TbNi10Si2 (P4/nmm)

The starting structure is Materials Project mp-21601.

Method
VASP relaxed the atoms and the lattice in PBE, with PBE PAW potentials (Si, Ni_pv, Tb_3), a 520 eV cutoff, Gaussian smearing of 0.1 eV and 3×3×6 k-points along the computed cell's own vectors. The spins are collinear and spin–orbit coupling is left out, so no moment has an orbital part. An atom's moment is the part within a sphere round it, so the atoms' moments needn't add up to the cell's.

Computing times, on virtual CPUs of a shared server
Method | k-points | Work | Runs | Total CPU time
PBE (VASP) | 3×3×6 | 1 cell of 26 atoms, relaxed | 2 | 79 min
A total includes any relaxation, mostly from another method's geometry, and further runs for band edges, spin states, other properties or references, whose cells and meshes can differ.

The 4f electrons of Tb are frozen in the core, as in Tb³⁺, so no computed moment includes theirs. By Hund's rules the free ion has 9 μB, from spin and orbit together, and a crystal's field can lower that. The PBE formation energy is against the pure elements, each relaxed by the same method, and has no fitted corrections. In a test on known compounds, such values lay typically 0.05 eV per atom from measured enthalpies, and over 0.18 in one case of ten. It doesn't show whether the crystal is stable against other compounds.

Results
Property | Method and value
Net spin moment of the 26-atom cell, without the 4f electrons of Tb | PBE gives 0.01 μB
Formation energy | PBE gives −0.438 eV/atom
Volume | PBE gives 11.97 Å³ per atom

In PBE the state given has no atom with a moment of 0.1 μB or more, and no gap or one of under 0.1 eV. Its spins started with sizes of 1.5 μB on Ni. The crystal was relaxed from a start with parallel spins. No antiparallel start was tried, and one might keep its moments. The relaxation kept the symmetry of the atoms and their starting spins. Any distortions of under 0.02 Å were then averaged out.

Structure
The crystal is tetragonal, P4/nmm (No. 129, origin choice 1), with a = 8.166 Å, c = 4.667 Å. These and the sites are of the conventional cell, and the computed one has 26 atoms.

Element | Site | Position | Spin moment in PBE, without the 4f electrons of Tb (μB)
Si | 4e | 1/4, 1/4, 1/2 | 0.00
Ni | 4d | 1/4, 1/4, 0 | 0.00
Ni | 8i | 0.2757, 0, 0.2714 | 0.00
Ni | 8i | 0, 0.1469, 0.2382 | 0.00
Tb | 2c | 0, 1/2, 0.2203 | 0.00

Experiment
The measured lattice constant a is 8.1965 Å (Kockelmann et al., 2002), while PBE gives 8.166 Å. The measured lattice constant c is 4.6671 Å (Kockelmann et al., 2002), while PBE gives 4.667 Å. The measured ordered moment of Tb is 8.97 μB at 2 K (Kockelmann et al., 2002; it includes the orbital moment).